Relaxed structures: PdNi3Au3In3

Biaxial strain was applied to PdNi3Au3In3 in the (0001) plane. Positive strain is tensile. Indices refer to the conventional cell of the ordered crystal (P3m1). The atoms and the rest of the lattice relaxed, so that the only stress is the imposed one.

PdNi3Au3In3 (P3m1), relaxed in PBEsol (VASP):
{"group": "P3m1", "cell": {"a": 4.294, "c": 10.583}, "sites": [["Au", "1b", "1/3", "2/3", 0.4905], ["Au", "1c", "2/3", "1/3", 0.3247], ["Au", "1c", "2/3", "1/3", 0.8119], ["In", "1a", 0, 0, 0.1927], ["In", "1a", 0, 0, 0.674], ["In", "1b", "1/3", "2/3", 0.9991], ["Ni", "1a", 0, 0, 0.4343], ["Ni", "1c", "2/3", "1/3", 0.0746], ["Ni", "1c", "2/3", "1/3", 0.566], ["Pd", "1a", 0, 0, 0.9322]]}

PdNi3Au3In3 (P3m1), relaxed in SOGGA11 (VASP):
{"group": "P3m1", "cell": {"a": 4.399, "c": 10.815}, "sites": [["Au", "1b", "1/3", "2/3", 0.4875], ["Au", "1c", "2/3", "1/3", 0.3251], ["Au", "1c", "2/3", "1/3", 0.8137], ["In", "1a", 0, 0, 0.1932], ["In", "1a", 0, 0, 0.679], ["In", "1b", "1/3", "2/3", 0.9889], ["Ni", "1a", 0, 0, 0.4357], ["Ni", "1c", "2/3", "1/3", 0.076], ["Ni", "1c", "2/3", "1/3", 0.5667], ["Pd", "1a", 0, 0, 0.9341]]}

PdNi3Au3In3 (P3m1), -0.8% biaxial strain in the (0001) plane, relaxed in r2SCAN (VASP):
{"group": "P3m1", "cell": {"a": 4.29, "c": 10.732}, "sites": [["Au", "1b", "1/3", "2/3", 0.4921], ["Au", "1c", "2/3", "1/3", 0.3246], ["Au", "1c", "2/3", "1/3", 0.8097], ["In", "1a", 0, 0, 0.1925], ["In", "1a", 0, 0, 0.673], ["In", "1b", "1/3", "2/3", 0.0014], ["Ni", "1a", 0, 0, 0.4335], ["Ni", "1c", "2/3", "1/3", 0.0762], ["Ni", "1c", "2/3", "1/3", 0.5656], ["Pd", "1a", 0, 0, 0.9314]]}

PdNi3Au3In3 (P3m1), -0.8% biaxial strain in the (0001) plane, relaxed in PBEsol (VASP):
{"group": "P3m1", "cell": {"a": 4.26, "c": 10.649}, "sites": [["Au", "1b", "1/3", "2/3", 0.4906], ["Au", "1c", "2/3", "1/3", 0.3252], ["Au", "1c", "2/3", "1/3", 0.811], ["In", "1a", 0, 0, 0.1925], ["In", "1a", 0, 0, 0.6733], ["In", "1b", "1/3", "2/3", 0.0007], ["Ni", "1a", 0, 0, 0.4335], ["Ni", "1c", "2/3", "1/3", 0.0758], ["Ni", "1c", "2/3", "1/3", 0.5662], ["Pd", "1a", 0, 0, 0.9312]]}

PdNi3Au3In3 (P3m1), -0.8% biaxial strain in the (0001) plane, relaxed in SOGGA11 (VASP):
{"group": "P3m1", "cell": {"a": 4.364, "c": 10.879}, "sites": [["Au", "1b", "1/3", "2/3", 0.4878], ["Au", "1c", "2/3", "1/3", 0.3256], ["Au", "1c", "2/3", "1/3", 0.8128], ["In", "1a", 0, 0, 0.1931], ["In", "1a", 0, 0, 0.6782], ["In", "1b", "1/3", "2/3", 0.991], ["Ni", "1a", 0, 0, 0.4349], ["Ni", "1c", "2/3", "1/3", 0.077], ["Ni", "1c", "2/3", "1/3", 0.5668], ["Pd", "1a", 0, 0, 0.9327]]}

PdNi3Au3In3 (P3m1), -1.6% biaxial strain in the (0001) plane, relaxed in r2SCAN (VASP):
{"group": "P3m1", "cell": {"a": 4.255, "c": 10.807}, "sites": [["Au", "1b", "1/3", "2/3", 0.492], ["Au", "1c", "2/3", "1/3", 0.3252], ["Au", "1c", "2/3", "1/3", 0.8085], ["In", "1a", 0, 0, 0.1925], ["In", "1a", 0, 0, 0.6722], ["In", "1b", "1/3", "2/3", 0.0029], ["Ni", "1a", 0, 0, 0.4328], ["Ni", "1c", "2/3", "1/3", 0.0778], ["Ni", "1c", "2/3", "1/3", 0.5658], ["Pd", "1a", 0, 0, 0.9302]]}

PdNi3Au3In3 (P3m1), -1.6% biaxial strain in the (0001) plane, relaxed in PBEsol (VASP):
{"group": "P3m1", "cell": {"a": 4.226, "c": 10.721}, "sites": [["Au", "1b", "1/3", "2/3", 0.4907], ["Au", "1c", "2/3", "1/3", 0.3257], ["Au", "1c", "2/3", "1/3", 0.8099], ["In", "1a", 0, 0, 0.1925], ["In", "1a", 0, 0, 0.6726], ["In", "1b", "1/3", "2/3", 0.0022], ["Ni", "1a", 0, 0, 0.4328], ["Ni", "1c", "2/3", "1/3", 0.0773], ["Ni", "1c", "2/3", "1/3", 0.5663], ["Pd", "1a", 0, 0, 0.93]]}

PdNi3Au3In3 (P3m1), -1.6% biaxial strain in the (0001) plane, relaxed in SOGGA11 (VASP):
{"group": "P3m1", "cell": {"a": 4.329, "c": 10.954}, "sites": [["Au", "1b", "1/3", "2/3", 0.488], ["Au", "1c", "2/3", "1/3", 0.3261], ["Au", "1c", "2/3", "1/3", 0.8116], ["In", "1a", 0, 0, 0.1932], ["In", "1a", 0, 0, 0.6773], ["In", "1b", "1/3", "2/3", 0.9932], ["Ni", "1a", 0, 0, 0.4341], ["Ni", "1c", "2/3", "1/3", 0.0785], ["Ni", "1c", "2/3", "1/3", 0.5668], ["Pd", "1a", 0, 0, 0.9311]]}

PdNi3Au3In3 (P3m1), -2.4% biaxial strain in the (0001) plane, relaxed in r2SCAN (VASP):
{"group": "P3m1", "cell": {"a": 4.221, "c": 10.894}, "sites": [["Au", "1b", "1/3", "2/3", 0.4919], ["Au", "1c", "2/3", "1/3", 0.3257], ["Au", "1c", "2/3", "1/3", 0.8071], ["In", "1a", 0, 0, 0.1926], ["In", "1a", 0, 0, 0.6714], ["In", "1b", "1/3", "2/3", 0.0044], ["Ni", "1a", 0, 0, 0.4321], ["Ni", "1c", "2/3", "1/3", 0.0797], ["Ni", "1c", "2/3", "1/3", 0.5659], ["Pd", "1a", 0, 0, 0.929]]}

PdNi3Au3In3 (P3m1), -2.4% biaxial strain in the (0001) plane, relaxed in PBEsol (VASP):
{"group": "P3m1", "cell": {"a": 4.191, "c": 10.804}, "sites": [["Au", "1b", "1/3", "2/3", 0.4907], ["Au", "1c", "2/3", "1/3", 0.3261], ["Au", "1c", "2/3", "1/3", 0.8086], ["In", "1a", 0, 0, 0.1927], ["In", "1a", 0, 0, 0.6718], ["In", "1b", "1/3", "2/3", 0.0038], ["Ni", "1a", 0, 0, 0.4321], ["Ni", "1c", "2/3", "1/3", 0.0789], ["Ni", "1c", "2/3", "1/3", 0.5664], ["Pd", "1a", 0, 0, 0.9288]]}

PdNi3Au3In3 (P3m1), -2.4% biaxial strain in the (0001) plane, relaxed in SOGGA11 (VASP):
{"group": "P3m1", "cell": {"a": 4.293, "c": 11.038}, "sites": [["Au", "1b", "1/3", "2/3", 0.4882], ["Au", "1c", "2/3", "1/3", 0.3266], ["Au", "1c", "2/3", "1/3", 0.8102], ["In", "1a", 0, 0, 0.1935], ["In", "1a", 0, 0, 0.6765], ["In", "1b", "1/3", "2/3", 0.9953], ["Ni", "1a", 0, 0, 0.4333], ["Ni", "1c", "2/3", "1/3", 0.0802], ["Ni", "1c", "2/3", "1/3", 0.5668], ["Pd", "1a", 0, 0, 0.9294]]}

PdNi3Au3In3 (P3m1), -2.4% biaxial strain in the (0001) plane, other dimensions held, relaxed in r2SCAN (VASP):
{"group": "P3m1", "cell": {"a": 4.221, "c": 10.664}, "sites": [["Au", "1b", "1/3", "2/3", 0.4925], ["Au", "1c", "2/3", "1/3", 0.3248], ["Au", "1c", "2/3", "1/3", 0.8093], ["In", "1a", 0, 0, 0.1919], ["In", "1a", 0, 0, 0.6721], ["In", "1b", "1/3", "2/3", 0.0037], ["Ni", "1a", 0, 0, 0.432], ["Ni", "1c", "2/3", "1/3", 0.0774], ["Ni", "1c", "2/3", "1/3", 0.5665], ["Pd", "1a", 0, 0, 0.9298]]}

PdNi3Au3In3 (P3m1), -2.4% biaxial strain in the (0001) plane, other dimensions held, relaxed in PBEsol (VASP):
{"group": "P3m1", "cell": {"a": 4.191, "c": 10.583}, "sites": [["Au", "1b", "1/3", "2/3", 0.4913], ["Au", "1c", "2/3", "1/3", 0.3252], ["Au", "1c", "2/3", "1/3", 0.8104], ["In", "1a", 0, 0, 0.1919], ["In", "1a", 0, 0, 0.6724], ["In", "1b", "1/3", "2/3", 0.0032], ["Ni", "1a", 0, 0, 0.432], ["Ni", "1c", "2/3", "1/3", 0.0769], ["Ni", "1c", "2/3", "1/3", 0.5669], ["Pd", "1a", 0, 0, 0.9297]]}

PdNi3Au3In3 (P3m1), -2.4% biaxial strain in the (0001) plane, other dimensions held, relaxed in SOGGA11 (VASP):
{"group": "P3m1", "cell": {"a": 4.293, "c": 10.815}, "sites": [["Au", "1b", "1/3", "2/3", 0.4888], ["Au", "1c", "2/3", "1/3", 0.3257], ["Au", "1c", "2/3", "1/3", 0.8122], ["In", "1a", 0, 0, 0.1927], ["In", "1a", 0, 0, 0.6771], ["In", "1b", "1/3", "2/3", 0.994], ["Ni", "1a", 0, 0, 0.4335], ["Ni", "1c", "2/3", "1/3", 0.0779], ["Ni", "1c", "2/3", "1/3", 0.5674], ["Pd", "1a", 0, 0, 0.9308]]}
